Relaxed structures: SrCr2As2

One point defect at a time was put into SrCr2As2: Cr vacancy; As vacancy; Cr-on-As antisite. The perfect cell has 25 atoms. Its lattice was held, and the atoms relaxed.

SrCr2As2 (I4/mmm), spin-polarized, not the ground state, relaxed in PBEsol:
{"group": "I4/mmm", "cell": {"a": 3.967, "c": 12.13}, "sites": [["As", "4e", 0, 0, 0.362], ["Cr", "4d", 0, 0.5, 0.25], ["Sr", "2a", 0, 0, 0]]}

A neutral Cr vacancy in SrCr2As2 (I4/mmm), 25-atom cell, spin-polarized, not the ground state, relaxed in PBEsol:
{"group": "I-4", "cell": {"a": 8.87, "c": 12.13}, "sites": [["As", "4e", 0, 0, 0.363], ["As", "8g", 0.097, 0.6986, 0.1455], ["As", "8g", 0.1005, 0.6965, 0.8641], ["Cr", "2d", 0, 0.5, 0.75], ["Cr", "8g", 0.0982, 0.2009, 0.7511], ["Cr", "8g", 0.1037, 0.1966, 0.2509], ["Sr", "2a", 0, 0, 0], ["Sr", "8g", 0.1009, 0.6981, 0.4972]]}

A neutral As vacancy in SrCr2As2 (I4/mmm), 25-atom cell, spin-polarized, not the ground state, relaxed in PBEsol (doubtful):
24
Lattice="5.9504 1.9835 6.0651 1.9835 -5.9504 -6.0651 -1.9835 5.9504 -6.0651" pbc="T T T"
Cr -0.014 1.988 -9.077
Cr 2.487 -0.008 -8.932
As 0.121 -0.029 -7.825
Sr 1.972 -1.989 -6.016
Sr 1.966 2.022 -6.048
Sr 5.933 1.999 -6.016
As 3.953 0.005 -4.46
As 3.936 -3.953 -4.381
As 0.022 -0.013 -4.447
As -0.051 3.989 -4.447
As 3.969 3.963 -4.381
Cr 3.94 -1.946 -3.009
Cr 1.965 0.04 -3.043
Cr 5.94 -0.03 -3.043
Cr -0.014 1.988 -3.026
Cr 3.965 1.956 -3.009
Cr 1.949 3.995 -3.003
As 1.834 -1.945 -1.76
As 5.917 -1.955 -1.621
As 1.989 1.965 -1.621
Sr 3.953 0.005 0.009
Sr 3.956 3.938 0.017
Cr 3.973 1.965 3.062
Cr 5.418 0.018 3.198

A neutral Cr-on-As antisite in SrCr2As2 (I4/mmm), 25-atom cell, spin-polarized, not the ground state, relaxed in PBEsol (doubtful):
{"group": "I4", "cell": {"a": 8.87, "c": 12.13}, "sites": [["As", "2a", 0, 0, 0.002], ["As", "8c", 0.1017, 0.7086, 0.7407], ["As", "8c", 0.1039, 0.7012, 0.4557], ["Cr", "2a", 0, 0, 0.2312], ["Cr", "4b", 0, 0.5, 0.3458], ["Cr", "8c", 0.0894, 0.1817, 0.8618], ["Cr", "8c", 0.0945, 0.1875, 0.3365], ["Sr", "2a", 0, 0, 0.5971], ["Sr", "8c", 0.1068, 0.6886, 0.0998]]}
